CdPb5Se3Te3 (P3m1)

This crystal was derived from CdZn5Se3Te3 (P3m1; itself made from ZnTe by substitution) by replacing Zn by Pb.

PBEsol: plane-wave DFT, gave the structure
PET-OMAD-S: machine-learned potential, relaxed for itself
r2SCAN: meta-GGA DFT, relaxed for itself

Computing times, on virtual CPUs of a shared AMD EPYC server
Method | k-points | One run
PBEsol | 7×7×1 | 60 s on 1 CPU
r2SCAN | 7×7×1 | 82 s on 1 CPU
PET-OMAD-S | n/a | under 1 s on 1 CPU
One run is the wall time to compute the 12-atom cell from scratch, at fixed geometry with those k-points, plus any analysis of its bands, orbitals and charges, which differs between methods.

The cell's proportions changed by 41% as it relaxed. Spin-orbit coupling is left out of the properties listed below, though the crystal holds Pb and Te.

Trigonal, P3m1 (No. 156), with a = 5.232 Å, c = 18.511 Å
Pb 1a (0, 0, 0.9835), 1b (1/3, 2/3, 0.1432), 1a (0, 0, 0.3139), 1b (1/3, 2/3, 0.4868), 1a (0, 0, 0.6441)
Se 1a (0, 0, 0.1475), 1a (0, 0, 0.4803), 1b (1/3, 2/3, 0.6529)
Cd 1b (1/3, 2/3, 0.8036)
Te 1b (1/3, 2/3, 0.3151), 1a (0, 0, 0.8125), 1b (1/3, 2/3, 0.9667)

Cd has 1 Se at 2.79 and 4 Te at 3.02 to 3.03 Å.

Property | PBEsol | PET-OMAD-S | r2SCAN
Band gap (eV) | 0.00 | n/a | 0.26
Formation energy (eV/atom) | −0.315 | −0.296 | −0.461
Volume per atom (Å³) | 36.57 | 36.75 | 37.84
Bulk modulus (GPa) | n/a | 36 | n/a
Highest TO phonon at Γ (cm⁻¹) | 139 | 132 | 139

It has no band gap in PBEsol.

At 0 K, PBEsol finds almost no stiffness against one strain.